Computed properties of Ca2ThTeS3 (Amm2)

This crystal was built from Ca2ThTe4 (Cmmm) by replacing 75% of the Te by S in an ordered pattern.

r2SCAN: meta-GGA DFT (our DFT code), gave the structure
HSE06: hybrid DFT (VASP), at the r2SCAN geometry
PBEsol: plane-wave DFT (our DFT code), relaxed for itself

Computing times, on virtual CPUs of a shared AMD EPYC server
Method | k-points | One run
r2SCAN (our DFT code) | 4×4×6 | 66 s on 1 CPU
PBEsol (our DFT code) | 4×4×6 | 38 s on 1 CPU
r2SCAN+D3(BJ)-ATM (our DFT code) | 4×4×6 | 35 s on 1 CPU
HLE17 (VASP) | 4×4×6 | not given
HSE06 (VASP) | 2×2×3 | not given
One run is the wall time to compute the 7-atom cell from scratch, at fixed geometry with those k-points, plus any analysis of its bands, orbitals and charges, which differs between methods.

Spin-orbit coupling is left out of the properties listed below, though the crystal holds Te and Th. The formation energy's elemental references include the S8 molecule.

Property | r2SCAN | HSE06 | PBEsol
Band gap (eV) | 1.90 | 2.28 | 1.35
Formation energy (eV/atom) | −2.167 | n/a | −1.885
Volume per atom (Å³) | 29.05 | n/a | 27.81
Mean static permittivity | 12.4 | n/a | 13.7
Bulk modulus (GPa) | n/a | n/a | 39
Harmonic-mean electron mass (m_e) | 0.539 | n/a | 0.477

In r2SCAN the gap is nearly direct; the valence edge is mainly Te p; the conduction edge is mainly Th d and Ca d. HLE17 in the program VASP disagrees on the harmonic-mean electron mass, giving 2.948 m_e.

At 0 K, r2SCAN finds no imaginary vibration at the zone centre. Its r2SCAN energy of mixing from Ca2ThTe4 and Ca2ThS4 in the Cmmm structure is +11 meV/atom.

data_Ca2ThTeS3
_symmetry_space_group_name_H-M 'Amm2'
_symmetry_Int_Tables_number 38
_cell_length_a 4.203
_cell_length_b 12.127
_cell_length_c 7.978
_cell_angle_alpha 90
_cell_angle_beta 90
_cell_angle_gamma 90
loop_
_atom_site_label
_atom_site_fract_x
_atom_site_fract_y
_atom_site_fract_z
Ca1 0 0.2357 0.2307
S1 0 0 0.2746
Te1 0 0 0.7914
S2 0.5 0.2292 0.4858
Th1 0.5 0 0.501